Relaxed structures: AsFeO3

Shear strain was applied to AsFeO3 between [1-100] and [0001]. The strain is the decrease of the right angle between them, in hundredths of a radian. Indices refer to the conventional cell of the ordered crystal (R3m). Only the atoms relaxed in the strained cells.

AsFeO3 (R3m), +2.25% shear strain between [1-100] and [0001], spin-polarized, relaxed in PBE (GPAW):
{"group": "Cm", "cell": {"a": 5.959, "b": 5.601, "c": 4.023, "beta": 93.66}, "sites": [["As", "2a", 0.4178, 0, 0.5792], ["Fe", "2a", 0.0456, 0, 0.9505], ["O", "2a", 0.1176, 0, 0.4277], ["O", "4b", 0.3459, 0.2295, 0.8848]]}

AsFeO3 (R3m), +4.5% shear strain between [1-100] and [0001], spin-polarized, relaxed in PBE (GPAW):
{"group": "Cm", "cell": {"a": 6.02, "b": 5.601, "c": 3.979, "beta": 93.23}, "sites": [["As", "2a", 0.4169, 0, 0.5773], ["Fe", "2a", 0.0442, 0, 0.9482], ["O", "2a", 0.1188, 0, 0.4296], ["O", "4b", 0.3465, 0.23, 0.8861]]}

AsFeO3 (R3m), +6.75% shear strain between [1-100] and [0001], spin-polarized, relaxed in PBE (GPAW):
{"group": "Cm", "cell": {"a": 6.081, "b": 5.601, "c": 3.935, "beta": 92.81}, "sites": [["As", "2a", 0.4161, 0, 0.5753], ["Fe", "2a", 0.0428, 0, 0.9462], ["O", "2a", 0.12, 0, 0.4311], ["O", "4b", 0.347, 0.2306, 0.8873]]}
